Relaxed structures: BaCa3S4

Shear strain was applied to BaCa3S4 between [001] and [100]. The strain is the decrease of the right angle between them, in hundredths of a radian. Indices refer to the conventional cell of the ordered crystal (Cmmm). On the cubic axes of the simpler crystal in which Ca and Ba aren't told apart, [001] is of the type <110> and [100] is of the type <110>. Only the atoms relaxed in the strained cells.

BaCa3S4 (Cmmm), relaxed in r2SCAN+rVV10:
{"group": "Cmmm", "cell": {"a": 8.326, "b": 11.745, "c": 4.141}, "sites": [["Ba", "2a", 0, 0, 0], ["Ca", "2b", 0, 0.5, 0], ["Ca", "4f", 0.25, 0.25, 0.5], ["S", "4h", 0.2305, 0.5, 0.5], ["S", "4i", 0, 0.2593, 0]]}

BaCa3S4 (Cmmm), +1.5% shear strain between [001] and [100], relaxed in r2SCAN:
{"group": "C2/m", "cell": {"a": 8.36, "b": 11.795, "c": 4.16, "beta": 90.86}, "sites": [["Ba", "2a", 0, 0, 0], ["Ca", "2b", 0, 0.5, 0], ["Ca", "4f", 0.25, 0.25, 0.5], ["S", "4g", 0, 0.2592, 0], ["S", "4i", 0.2307, 0.5, 0.4991]]}

BaCa3S4 (Cmmm), +1.5% shear strain between [001] and [100], relaxed in PBEsol:
{"group": "C2/m", "cell": {"a": 8.259, "b": 11.653, "c": 4.111, "beta": 90.86}, "sites": [["Ba", "2a", 0, 0, 0], ["Ca", "2b", 0, 0.5, 0], ["Ca", "4f", 0.25, 0.25, 0.5], ["S", "4g", 0, 0.2591, 0], ["S", "4i", 0.2309, 0.5, 0.4991]]}

BaCa3S4 (Cmmm), +3% shear strain between [001] and [100], relaxed in r2SCAN:
{"group": "C2/m", "cell": {"a": 8.361, "b": 11.795, "c": 4.16, "beta": 91.72}, "sites": [["Ba", "2a", 0, 0, 0], ["Ca", "2b", 0, 0.5, 0], ["Ca", "4f", 0.25, 0.25, 0.5], ["S", "4g", 0, 0.2592, 0], ["S", "4i", 0.2307, 0.5, 0.4982]]}

BaCa3S4 (Cmmm), +3% shear strain between [001] and [100], relaxed in PBEsol:
{"group": "C2/m", "cell": {"a": 8.259, "b": 11.653, "c": 4.112, "beta": 91.72}, "sites": [["Ba", "2a", 0, 0, 0], ["Ca", "2b", 0, 0.5, 0], ["Ca", "4f", 0.25, 0.25, 0.5], ["S", "4g", 0, 0.2591, 0], ["S", "4i", 0.2309, 0.5, 0.4983]]}

BaCa3S4 (Cmmm), +4.5% shear strain between [001] and [100], relaxed in r2SCAN:
{"group": "C2/m", "cell": {"a": 8.362, "b": 11.795, "c": 4.161, "beta": 92.58}, "sites": [["Ba", "2a", 0, 0, 0], ["Ca", "2b", 0, 0.5, 0], ["Ca", "4f", 0.25, 0.25, 0.5], ["S", "4g", 0, 0.2592, 0], ["S", "4i", 0.2308, 0.5, 0.4974]]}

BaCa3S4 (Cmmm), +4.5% shear strain between [001] and [100], relaxed in PBEsol:
{"group": "C2/m", "cell": {"a": 8.261, "b": 11.653, "c": 4.112, "beta": 92.58}, "sites": [["Ba", "2a", 0, 0, 0], ["Ca", "2b", 0, 0.5, 0], ["Ca", "4f", 0.25, 0.25, 0.5], ["S", "4g", 0, 0.2591, 0], ["S", "4i", 0.2309, 0.5, 0.4974]]}

BaCa3S4 (Cmmm), +4.5% shear strain between [001] and [100], relaxed in r2SCAN+rVV10:
{"group": "C2/m", "cell": {"a": 8.328, "b": 11.745, "c": 4.143, "beta": 92.58}, "sites": [["Ba", "2a", 0, 0, 0], ["Ca", "2b", 0, 0.5, 0], ["Ca", "4f", 0.25, 0.25, 0.5], ["S", "4g", 0, 0.2593, 0], ["S", "4i", 0.2306, 0.5, 0.4975]]}
